Relaxed structures: ZrICl

The amount of Br in ZrICl was varied, by putting it in place of one Cl atom in cells of 54, 36 and 24 atoms. In each cell the atoms and the lattice relaxed.

ZrICl (C2/m), relaxed in r2SCAN+rVV10:
{"group": "C2/m", "cell": {"a": 14.844, "b": 3.573, "c": 6.391, "beta": 107.17}, "sites": [["Cl", "4i", 0.154, 0, 0.8571], ["I", "4i", 0.0931, 0.5, 0.3106], ["Zr", "4i", 0.247, 0, 0.2967]]}

Br substituting for Cl in ZrICl (C2/m), 5.56% Br, relaxed in r2SCAN+D3(BJ):
54
Lattice="0 -10.7299 0 9.1802 5.3649 -6.3316 3.9553 -5.3649 12.1477" pbc="T T T"
I 6.577 -7.158 -2.056
I 6.577 -3.571 -2.056
I 6.585 0 -2.054
Zr 4.279 -5.365 -1.921
Zr 4.278 -1.786 -1.92
Zr 4.278 1.786 -1.92
Br 9.823 -5.365 -1.148
Cl 9.994 -1.775 -1.105
Cl 9.994 1.775 -1.105
Cl 2.55 -7.151 -0.934
Cl 2.55 -3.579 -0.934
Cl 2.547 0 -0.937
Cl 4.897 -8.942 0.754
Cl 4.905 -5.365 0.755
Cl 4.897 -1.788 0.754
Zr 10.598 -8.941 1.579
Zr 10.588 -5.365 1.598
Zr 10.598 -1.789 1.579
Zr 3.165 -10.73 1.736
I 8.285 -7.159 1.744
Zr 3.171 -7.149 1.741
Zr 3.171 -3.581 1.741
I 8.285 -3.57 1.744
I 8.295 0 1.714
I 0.867 -8.936 1.859
I 0.863 -5.365 1.883
I 0.867 -1.794 1.859
I 12.289 -8.942 3.935
I 12.29 -5.365 3.949
I 12.289 -1.788 3.935
I 4.841 -10.73 4.103
I 4.859 -7.151 4.104
Zr 9.985 -7.157 4.086
I 4.859 -3.579 4.104
Zr 9.985 -3.573 4.086
Zr 9.983 0 4.074
Zr 2.545 -8.926 4.227
Zr 2.551 -5.365 4.241
Zr 2.545 -1.804 4.227
Cl 8.247 -8.944 5.06
Cl 8.251 -5.365 5.067
Cl 8.247 -1.785 5.06
Cl 10.59 -10.73 6.752
Cl 10.593 -7.155 6.757
Cl 10.593 -3.575 6.757
Cl 3.138 -12.513 6.918
Cl 3.138 -8.947 6.918
Cl 3.153 -5.365 6.922
Zr 8.852 -12.518 7.732
Zr 8.852 -8.942 7.732
Zr 8.855 -5.365 7.735
I 6.546 -10.73 7.869
I 6.548 -7.153 7.867
I 6.548 -3.577 7.867

Br substituting for Cl in ZrICl (C2/m), 5.56% Br, relaxed in rVV10:
54
Lattice="0 -10.8301 0 9.198 5.4151 -6.42 3.896 -5.4151 12.2202" pbc="T T T"
I 6.614 -7.227 -2.089
I 6.614 -3.603 -2.089
I 6.626 0 -2.086
Zr 4.283 -5.415 -1.949
Zr 4.281 -1.802 -1.949
Zr 4.281 1.802 -1.949
Br 9.791 -5.415 -1.212
Cl 9.962 -1.792 -1.169
Cl 9.962 1.792 -1.169
Cl 2.523 -7.218 -0.963
Cl 2.523 -3.612 -0.963
Cl 2.519 0 -0.966
Cl 4.914 -9.026 0.748
Cl 4.923 -5.415 0.748
Cl 4.914 -1.805 0.748
Zr 10.577 -9.025 1.538
Zr 10.577 -1.805 1.538
Zr 10.569 -5.415 1.559
Zr 3.151 -10.83 1.729
Zr 3.158 -7.215 1.733
I 8.229 -7.226 1.707
Zr 3.158 -3.616 1.733
I 8.229 -3.604 1.707
I 8.238 0 1.677
I 0.818 -9.019 1.857
I 0.813 -5.415 1.882
I 0.818 -1.811 1.857
I 12.298 -9.026 3.922
I 12.3 -5.415 3.939
I 12.298 -1.804 3.922
I 4.859 -10.83 4.124
I 4.878 -7.217 4.124
Zr 9.959 -7.224 4.078
I 4.878 -3.613 4.124
Zr 9.959 -3.606 4.078
Zr 9.956 0 4.066
Zr 2.53 -9.008 4.253
Zr 2.534 -5.415 4.267
Zr 2.53 -1.823 4.253
Cl 8.187 -9.028 5.049
Cl 8.187 -1.802 5.049
Cl 8.192 -5.415 5.056
Cl 10.573 -10.83 6.766
Cl 10.576 -7.222 6.772
Cl 10.576 -3.608 6.772
Cl 3.133 -12.631 6.967
Cl 3.133 -9.03 6.967
Cl 3.146 -5.415 6.971
Zr 8.801 -12.635 7.743
Zr 8.801 -9.025 7.743
Zr 8.805 -5.415 7.746
I 6.459 -10.83 7.884
I 6.462 -7.22 7.883
I 6.462 -3.61 7.883

Br substituting for Cl in ZrICl (C2/m), 5.56% Br, relaxed in r2SCAN+rVV10:
54
Lattice="0 -10.7301 0 9.1779 5.365 -6.3341 3.9489 -5.365 12.1447" pbc="T T T"
I 6.578 -7.159 -2.057
I 6.578 -3.571 -2.057
I 6.586 0 -2.054
Zr 4.278 -5.365 -1.921
Zr 4.276 -1.786 -1.92
Zr 4.276 1.786 -1.92
Br 9.817 -5.365 -1.151
Cl 9.987 -1.776 -1.109
Cl 9.987 1.776 -1.109
Cl 2.547 -7.151 -0.935
Cl 2.547 -3.579 -0.935
Cl 2.543 0 -0.938
Cl 4.897 -8.942 0.753
Cl 4.905 -5.365 0.754
Cl 4.897 -1.788 0.753
Zr 10.592 -8.941 1.574
Zr 10.583 -5.365 1.593
Zr 10.592 -1.789 1.574
Zr 3.163 -10.73 1.733
I 8.277 -7.159 1.739
Zr 3.169 -7.149 1.738
Zr 3.169 -3.581 1.738
I 8.277 -3.571 1.739
I 8.287 0 1.71
I 0.863 -8.936 1.858
I 0.859 -5.365 1.881
I 0.863 -1.794 1.858
I 12.284 -8.942 3.931
I 12.286 -5.365 3.945
I 12.284 -1.788 3.931
I 4.84 -10.73 4.102
I 4.858 -7.151 4.103
Zr 9.978 -7.157 4.083
I 4.858 -3.579 4.103
Zr 9.978 -3.573 4.083
Zr 9.976 0 4.072
Zr 2.543 -8.926 4.227
Zr 2.548 -5.365 4.241
Zr 2.543 -1.804 4.227
Cl 8.238 -8.945 5.056
Cl 8.242 -5.365 5.063
Cl 8.238 -1.785 5.056
Cl 10.585 -10.73 6.747
Cl 10.588 -7.155 6.753
Cl 10.588 -3.575 6.753
Cl 3.137 -12.513 6.916
Cl 3.137 -8.947 6.916
Cl 3.151 -5.365 6.92
Zr 8.845 -12.518 7.727
Zr 8.845 -8.942 7.727
Zr 8.848 -5.365 7.729
I 6.537 -10.73 7.864
I 6.539 -7.153 7.863
I 6.539 -3.577 7.863

Br substituting for Cl in ZrICl (C2/m), 8.33% Br, relaxed in r2SCAN+D3(BJ):
36
Lattice="5.704 -5.3672 5.9928 -5.704 -5.3672 -5.9928 9.1911 -5.3672 -6.3363" pbc="T T T"
Zr 6.036 -12.54 -8.097
I 0.884 -8.941 -8.055
Zr 6.036 -8.929 -8.097
Zr -1.414 -7.157 -7.902
Br 4.132 -10.734 -7.143
Cl 4.302 -7.143 -7.101
Cl 6.625 -12.519 -5.406
Cl 6.625 -8.95 -5.406
Cl 6.639 -5.367 -5.402
Cl -0.796 -7.158 -5.229
I 10.065 -14.307 -4.475
I 10.059 -10.734 -4.452
I 10.065 -7.162 -4.475
Zr 4.893 -10.734 -4.397
Zr 4.901 -7.158 -4.416
I 2.589 -8.94 -4.25
I 2.599 -5.367 -4.277
Zr -2.531 -5.367 -4.25
Zr 11.745 -10.734 -2.091
I 6.589 -7.161 -2.062
I 6.597 -10.734 -2.048
I -0.841 -8.948 -1.881
Zr 4.29 -8.944 -1.909
I -0.859 -5.367 -1.879
Zr 4.29 -5.367 -1.92
I -0.841 -1.787 -1.881
Cl 10.006 -8.958 -1.108
Cl 2.561 -10.734 -0.924
Cl 2.561 -7.151 -0.927
Cl 2.561 -3.583 -0.927
Cl 4.908 -8.944 0.764
Cl 4.914 -5.367 0.76
Zr 10.605 -8.944 1.577
Zr 3.178 -7.151 1.746
I 8.293 -7.162 1.742
Zr 3.178 -3.583 1.746

Br substituting for Cl in ZrICl (C2/m), 8.33% Br, relaxed in rVV10:
36
Lattice="5.67 -5.4174 6.0117 -5.67 -5.4174 -6.0117 9.2085 -5.4174 -6.425" pbc="T T T"
Zr 6.071 -12.659 -8.179
Zr 6.071 -9.011 -8.179
I 0.956 -9.022 -8.106
Zr -1.376 -7.223 -7.948
Br 4.132 -10.835 -7.227
Cl 4.303 -7.21 -7.184
Cl 6.67 -12.637 -5.464
Cl 6.67 -9.033 -5.464
Cl 6.682 -5.417 -5.46
Cl -0.746 -7.225 -5.253
I 10.033 -14.44 -4.566
I 10.033 -7.229 -4.566
Zr 4.906 -10.835 -4.456
I 10.025 -10.835 -4.542
Zr 4.911 -7.225 -4.478
I 2.564 -9.024 -4.307
Zr -2.511 -5.417 -4.275
I 2.573 -5.417 -4.335
Zr 11.744 -10.835 -2.153
I 6.639 -10.835 -2.078
I 6.626 -7.23 -2.094
I -0.789 -9.032 -1.88
Zr 4.294 -9.029 -1.937
I -0.808 -5.417 -1.876
Zr 4.294 -5.417 -1.948
I -0.789 -1.803 -1.88
Cl 9.973 -9.042 -1.172
Cl 2.533 -10.835 -0.953
Cl 2.534 -7.218 -0.957
Cl 2.534 -3.617 -0.957
Cl 4.924 -9.028 0.758
Cl 4.931 -5.417 0.753
Zr 10.581 -9.028 1.534
Zr 3.164 -7.217 1.738
I 8.234 -7.229 1.705
Zr 3.164 -3.618 1.738

Br substituting for Cl in ZrICl (C2/m), 8.33% Br, relaxed in r2SCAN+rVV10:
36
Lattice="5.6987 -5.3673 5.989 -5.6987 -5.3673 -5.989 9.1897 -5.3673 -6.3391" pbc="T T T"
Zr 6.037 -12.54 -8.097
I 0.89 -8.941 -8.052
Zr 6.037 -8.929 -8.097
Zr -1.411 -7.157 -7.898
Br 4.131 -10.735 -7.144
Cl 4.3 -7.144 -7.102
Cl 6.627 -12.519 -5.407
Cl 6.627 -8.95 -5.407
Cl 6.641 -5.367 -5.403
Cl -0.791 -7.158 -5.227
I 10.059 -14.307 -4.48
I 10.053 -10.735 -4.457
I 10.059 -7.162 -4.48
Zr 4.893 -10.735 -4.4
Zr 4.901 -7.158 -4.419
I 2.586 -8.94 -4.252
I 2.597 -5.367 -4.279
Zr -2.527 -5.367 -4.249
Zr 11.74 -10.735 -2.094
I 6.589 -7.161 -2.063
I 6.598 -10.735 -2.049
I -0.837 -8.948 -1.879
Zr 4.288 -8.944 -1.909
I -0.855 -5.367 -1.877
Zr 4.289 -5.367 -1.92
I -0.837 -1.787 -1.879
Cl 9.999 -8.958 -1.113
Cl 2.557 -10.735 -0.926
Cl 2.558 -7.151 -0.929
Cl 2.558 -3.583 -0.929
Cl 4.908 -8.944 0.762
Cl 4.913 -5.367 0.758
Zr 10.599 -8.944 1.57
Zr 3.176 -7.151 1.743
I 8.285 -7.162 1.737
Zr 3.176 -3.584 1.743

Br substituting for Cl in ZrICl (C2/m), 12.5% Br, relaxed in r2SCAN+D3(BJ):
24
Lattice="5.7162 1.7899 6.0033 -7.4624 5.3711 0.1705 -1.7454 -7.1609 6.174" pbc="T T T"
Zr -4.286 1.784 1.922
I -6.584 3.578 2.034
Zr 2.557 1.804 4.238
I -2.605 -1.795 4.296
I -2.602 1.793 4.284
I -2.609 5.371 4.285
Zr -4.904 0.002 4.433
Zr -4.909 3.57 4.407
Br 0.652 0.002 5.197
Cl 0.825 3.586 5.243
Cl -6.632 -1.791 5.418
Cl -6.635 1.784 5.414
Cl 3.15 -1.779 6.932
Cl 3.15 1.78 6.933
Cl -4.294 -3.587 7.111
Cl -4.293 0.005 7.11
Zr 1.434 -3.574 7.926
Zr 1.415 -0.001 7.946
I -0.864 -5.367 8.039
Zr -6.026 -1.79 8.089
I -0.887 -1.796 8.094
I -0.889 1.795 8.095
I 3.125 -3.579 10.288
Zr 0.813 -1.795 10.437

Br substituting for Cl in ZrICl (C2/m), 12.5% Br, relaxed in rVV10:
24
Lattice="5.6805 1.8061 6.0188 -7.4537 5.4204 0.2068 -1.7721 -7.2264 6.2259" pbc="T T T"
Zr -4.294 1.799 1.949
I -6.627 3.611 2.066
I -2.58 1.811 4.338
Zr 2.539 1.822 4.262
I -2.584 5.421 4.34
I -2.583 -1.813 4.354
Zr -4.916 0.002 4.494
Zr -4.92 3.603 4.467
Br 0.598 0.003 5.218
Cl 0.771 3.618 5.264
Cl -6.677 -1.808 5.476
Cl -6.68 1.801 5.472
Cl 3.143 -1.795 6.978
Cl 3.143 1.797 6.98
Cl -4.295 -3.621 7.193
Cl -4.293 0.006 7.192
Zr 1.393 -3.605 7.969
Zr 1.374 -0.001 7.991
I -0.942 -5.416 8.087
I -0.966 -1.813 8.143
I -0.968 1.811 8.144
Zr -6.059 -1.806 8.169
I 3.116 -3.611 10.358
Zr 0.765 -1.813 10.513

Br substituting for Cl in ZrICl (C2/m), 12.5% Br, relaxed in r2SCAN+rVV10:
24
Lattice="5.7088 1.7897 5.9979 -7.4564 5.3704 0.1739 -1.7469 -7.1601 6.172" pbc="T T T"
Zr -4.284 1.783 1.922
I -6.584 3.577 2.036
Zr 2.553 1.804 4.236
I -2.601 -1.795 4.297
I -2.598 1.793 4.284
I -2.605 5.371 4.286
Zr -4.902 0.002 4.435
Zr -4.907 3.57 4.409
Br 0.647 0.002 5.194
Cl 0.818 3.585 5.239
Cl -6.633 -1.791 5.418
Cl -6.636 1.784 5.414
Cl 3.148 -1.779 6.928
Cl 3.148 1.78 6.93
Cl -4.291 -3.586 7.11
Cl -4.289 0.005 7.11
Zr 1.429 -3.573 7.921
Zr 1.411 -0.001 7.94
I -0.872 -5.367 8.035
Zr -6.025 -1.79 8.087
I -0.894 -1.796 8.089
I -0.896 1.795 8.09
I 3.121 -3.578 10.283
Zr 0.807 -1.795 10.433
